Magnetic moments of Ni4Ti2V2Ge7 (I4/mmm)

The starting structure is that of Ni4Ti4Ge7 (I4/mmm), with the Ti on one of its sites replaced by V.

Method
VASP relaxed the atoms and the lattice in PBE, with PBE PAW potentials (Ti_pv, V_pv, Ni_pv, Ge_d), a 520 eV cutoff, Gaussian smearing of 0.1 eV and 6×6×6 k-points along the computed cell's own vectors. The spins are collinear and spin–orbit coupling is left out, so no moment has an orbital part. An atom's moment is the part within a sphere round it, so the atoms' moments needn't add up to the cell's. In a test, such moments on V to Ni lay typically 0.2 to 0.4 μB from measured ordered moments. In a test, a search of spin orders like the one below ended with antiparallel spins for three in four known antiferromagnets, and with parallel ones for seven in eight ferromagnets.

Computing times, on virtual CPUs of a shared server
Method | k-points | Work | Runs | Total CPU time
PBE (VASP) | 6×6×6 | 1 cell of 30 atoms, relaxed | 4 | 28 h
A total includes any relaxation, mostly from another method's geometry, and further runs for band edges, spin states, other properties or references, whose cells and meshes can differ.

The PBE formation energy is against the pure elements, each relaxed by the same method, and has no fitted corrections. In a test on known compounds, such values lay typically 0.05 eV per atom from measured enthalpies, and over 0.18 in one case of ten. It doesn't show whether the crystal is stable against other compounds.

Results
Property | Method and value
Net spin moment of the 30-atom cell | PBE gives 2.69 μB
Formation energy | PBE gives −0.374 eV/atom
Volume | PBE gives 13.96 Å³ per atom

In PBE the state given has parallel spins, and no gap or one of under 0.1 eV. Its spins started with sizes of 2.5 μB on V and 1.5 μB on Ni. The crystal was first relaxed from a start with parallel spins, and two other patterns of signs were then tried at that geometry. The first state is the one given. The nearest other had no atom with a moment of 0.1 μB or more, with a net moment of 0.00 μB for this cell, and lay 13 meV per atom of V above it. An order that wasn't tried may lie lower. The relaxation kept the symmetry of the atoms and their starting spins. Any distortions of under 0.02 Å were then averaged out.

Structure
The crystal is tetragonal, I4/mmm (No. 139), with a = 12.874 Å, c = 5.054 Å. These and the sites are of the conventional cell, and the computed one has 30 atoms.

Element | Site | Position | Spin moment in PBE (μB)
Ti | 8j | 0, 0.1874, 1/2 | 0.01
V | 8h | 0.1314, 0.1314, 0 | 0.62
Ni | 16k | 0.1503, 0.3497, 1/4 | 0.01
Ge | 8j | 0.0965, 1/2, 0 | 0.00
Ge | 4e | 0, 0, 0.2469 | −0.02
Ge | 8h | 0.2996, 0.2996, 0 | −0.01
Ge | 8i | 0, 0.2760, 0 | 0.00